Relaxed structures: MnP2SnS6

Sheets with different numbers of (001) layers were taken from layered MnP2SnS6, stacked as in the bulk. Indices refer to the conventional cell of the ordered crystal (C2). Each sheet stands free in vacuum, and its atoms and in-plane lattice relaxed.

A sheet of MnP2SnS6 (C2), 1 layer, spin-polarized, relaxed in rev-vdW-DF2 (VASP):
10
Lattice="6.3154 0 0 -3.1577 5.4695 0 0 0 16.3904" pbc="T T F"
S 0.752 1.822 6.517
S -1.956 3.907 6.518
S 1.203 5.21 6.518
P 0 0 7.076
Sn 3.158 1.823 8.195
Mn 0 3.646 8.195
P 0 0 9.315
S -0.752 1.822 9.873
S 1.956 3.907 9.873
S -1.203 5.21 9.873

A sheet of MnP2SnS6 (C2), 2 layers, spin-polarized, relaxed in rev-vdW-DF2 (VASP):
20
Lattice="6.3075 0 0 -3.1538 5.4759 0 0 0 22.8622" pbc="T T F"
S 0.75 1.824 6.512
S -1.977 3.912 6.5
S 1.184 5.229 6.506
P 6.293 0.004 7.065
Sn 3.149 1.829 8.202
Mn -0.012 3.645 8.17
P 6.297 0 9.305
S -1.202 5.201 9.839
S -0.744 1.823 9.886
S 1.936 3.912 9.854
S 2.779 1.823 12.976
S 0.098 3.912 13.008
S 3.237 5.201 13.023
P 2.046 0 13.557
Sn 5.193 1.829 14.66
Mn 2.047 3.645 14.692
P 2.05 0.004 15.798
S 1.284 1.824 16.35
S 4.012 3.912 16.362
S 0.851 5.229 16.357
